Computed properties of Sn2WReS8 (Pmm2)

Sn2WReS8 was derived from Sn2WMoS8 (Pmm2; itself made from WS2 by substitution) by replacing Mo by Re.

How was it computed?
The geometry is from PBEsol (VASP, 500 eV cutoff) under symmetry constraints. Values from the machine-learned potential PET-OMat-S follow a separate relaxation.

Computing times, on virtual CPUs of a shared server
Method | k-points | One run
PBEsol (VASP) | 10×3×5 | 1.9 min on 4 CPUs
r2SCAN (VASP) | 10×3×5 | 7.4 min on 1 CPU
PET-OMat-S | n/a | under 1 s on 1 CPU
One run is the wall time to compute the 12-atom cell from scratch, at fixed geometry with those k-points, plus any analysis of its bands, orbitals and charges, which differs between methods.

The cell's proportions changed by 38% as it relaxed. The density of states is a broadened average over interpolated bands, and can be 20% or more from the value at the Fermi level itself. The formation energy's elemental references include the S8 molecule.

What does the calculation predict?
Method | Formation energy (eV/atom) | Volume per atom (Å³) | Bulk modulus (GPa) | Density of states within 0.4 eV of E_F (states/eV per atom)
PBEsol | −0.309 | 19.93 | n/a | 0.35
PET-OMat-S | −0.233 | 21.40 | 39 | n/a

It has no band gap in PBEsol, and the states at the Fermi level are mainly S p and W d. Local-orbital LDA in the program SIESTA disagrees on the formation energy, giving −0.502 eV/atom.

What is known of its stability?
At 0 K, PET-OMat-S finds no imaginary vibration in a supercell of 48 atoms.

Where are the atoms?
data_Sn2WReS8
_symmetry_space_group_name_H-M 'Pmm2'
_symmetry_Int_Tables_number 25
_cell_length_a 3.157
_cell_length_b 9.454
_cell_length_c 8.015
_cell_angle_alpha 90
_cell_angle_beta 90
_cell_angle_gamma 90
loop_
_atom_site_label
_atom_site_fract_x
_atom_site_fract_y
_atom_site_fract_z
S1 0.5 0.1645 0.1766
S2 0 0.3539 0.4673
S3 0 0.1446 0.5339
S4 0.5 0.3421 0.8217
Re1 0 0.5 0.7032
Sn1 0.5 0.5 0.0997
Sn2 0.5 0 0.9083
W1 0 0 0.2897